Crystal record: ScHfZr5Ti (Amm2)

This crystal was modelled from ScHfZr6 (Amm2) by replacing 16.7% of the Zr by Ti in an ordered pattern.

How was it computed?
Structure relaxed by r2SCAN in the program VASP. Relaxed separately: PBEsol (VASP) and the machine-learned potential MACE-MPA-0.

Computing times, on virtual CPUs of a shared Intel Xeon server
Method | k-points | One run
r2SCAN (VASP) | 8×7×7 | not given
r2SCAN (GPAW) | 8×7×7 | 6.6 min on 8 CPUs
PBEsol (VASP) | 8×7×7 | not given
MACE-MPA-0 | n/a | under 1 s on 1 CPU
One run is the wall time to compute the 8-atom cell from scratch, at fixed geometry with those k-points, plus any analysis of its bands, orbitals and charges, which differs between methods.

The density of states is a broadened average over interpolated bands, and can be 20% or more from the value at the Fermi level itself.

Where are the atoms?
The crystal is orthorhombic (Amm2). Its primitive cell in JSON:
{"lattice_angstrom": [[5.0502, 0.0, 0.0], [0.0, 3.2235, 5.5593], [0.0, -3.2235, 5.5593]], "species": ["Sc", "Ti", "Zr", "Zr", "Zr", "Zr", "Zr", "Hf"], "fractional": [[0.0, 0.9975, 0.9975], [0.5, 0.8315, 0.8315], [0.5, 0.334, 0.334], [0.0, 0.9977, 0.5067], [0.0, 0.5067, 0.9977], [0.5, 0.3367, 0.8273], [0.5, 0.8273, 0.3367], [0.0, 0.4994, 0.4994]]}

What does the calculation predict?
Property | Method and value
Formation energy (eV/atom) | r2SCAN gives 0.010, PBEsol gives 0.008, MACE-MPA-0 gives 0.016
Volume per atom (Å³) | r2SCAN gives 22.63, PBEsol gives 21.68, MACE-MPA-0 gives 22.40
Bulk modulus (GPa) | MACE-MPA-0 gives 96
Density of states within 0.4 eV of E_F (states/eV per atom) | r2SCAN gives 0.92, PBEsol gives 1.06

It has no band gap in r2SCAN, and the states at the Fermi level are mainly Zr d and Ti d.

What is known of its stability?
At 0 K, MACE-MPA-0 finds no imaginary vibration in a supercell of 64 atoms. Its r2SCAN energy of mixing from ScHfZr6 and ScHfTi6 in the Amm2 structure is +14 meV/atom.